Mg6Sc6ZrTi2 (Fmmm)

Mg6Sc6ZrTi2 was modelled from Mg2Sc2Zr (I4/mmm) by replacing 66.7% of the Zr by Ti in an ordered pattern.

Method
VASP relaxed the cell in r2SCAN, with PBE PAW potentials (Mg, Sc_sv, Ti_sv, Zr_sv), a 450 eV cutoff, Gaussian smearing of 0.1 eV. A copy was also relaxed with PBEsol (VASP).

Computing times, on virtual CPUs of a shared Intel Xeon server
Method | k-points | One run
r2SCAN (VASP) | 8×8×8 | 4.4 min on 16 CPUs
PBEsol (VASP) | 8×8×8 | 4.5 min on 8 CPUs
mBEEF (VASP) | 8×8×8 | 12 min on 8 CPUs
One run is the wall time to compute the 15-atom cell from scratch, at fixed geometry with those k-points, plus any analysis of its bands, orbitals and charges, which differs between methods.

The density of states is a broadened average over interpolated bands, and can be 20% or more from the value at the Fermi level itself.

Structure
The crystal is orthorhombic (Fmmm). Its primitive cell in fractional coordinates:
a, b, c = 4.528, 7.181, 11.174 Å; α, β, γ = 93.66°, 101.69°, 71.62°
Mg 0.7982 0.9999 0.5962
Mg 0.1314 0.3335 0.5962
Mg 0.465 0.6667 0.5968
Mg 0.5351 0.3335 0.4038
Mg 0.8683 0.6667 0.4032
Mg 0.2019 0.9999 0.4038
Sc 0.5939 0.0034 0.1911
Sc 0.9306 0.3299 0.1911
Sc 0.2631 0.6667 0.1928
Sc 0.7395 0.3299 0.8089
Sc 0.0703 0.6667 0.8072
Sc 0.4027 0.0034 0.8089
Ti 0.9951 0.0098 0
Ti 0.3383 0.3235 0
Zr 0.6667 0.6667 0

Stability
Its r2SCAN energy of mixing from Mg2Sc2Zr and Mg2Sc2Ti in the I4/mmm structure is +4 meV/atom.

Properties
Formation energy (eV/atom): r2SCAN gives −0.027, PBEsol gives −0.022
Volume per atom (Å³): r2SCAN gives 22.51, PBEsol gives 21.85
Density of states within 0.4 eV of E_F (states/eV per atom): r2SCAN gives 0.83, PBEsol gives 0.92

It has no band gap in r2SCAN, and the states at the Fermi level are mainly Sc d and Ti d. The machine-learned potential SevenNet-0 has no result, as it relaxes the crystal to another structure.